Relaxed structures: Mg2Sn

Hydrostatic pressure was applied to Mg2Sn. The atoms and the lattice relaxed at each pressure.

Mg2Sn (Fm-3m), at 1 GPa, relaxed in r2SCAN (our DFT code):
{"group": "Fm-3m", "cell": {"a": 6.714}, "sites": [["Mg", "8c", 0.25, 0.25, 0.25], ["Sn", "4a", 0, 0, 0]]}

Mg2Sn (Fm-3m), at 1 GPa, relaxed in revPBE (SIESTA):
{"group": "Fm-3m", "cell": {"a": 6.83}, "sites": [["Mg", "8c", 0.25, 0.25, 0.25], ["Sn", "4a", 0, 0, 0]]}

Mg2Sn (Fm-3m), at 2 GPa, relaxed in revPBE (SIESTA):
{"group": "Fm-3m", "cell": {"a": 6.774}, "sites": [["Mg", "8c", 0.25, 0.25, 0.25], ["Sn", "4a", 0, 0, 0]]}

Mg2Sn (Fm-3m), at 3 GPa, relaxed in PBEsol (our DFT code):
{"group": "Fm-3m", "cell": {"a": 6.611}, "sites": [["Mg", "8c", 0.25, 0.25, 0.25], ["Sn", "4a", 0, 0, 0]]}

Mg2Sn (Fm-3m), at 3 GPa, relaxed in revPBE (SIESTA):
{"group": "Fm-3m", "cell": {"a": 6.735}, "sites": [["Mg", "8c", 0.25, 0.25, 0.25], ["Sn", "4a", 0, 0, 0]]}
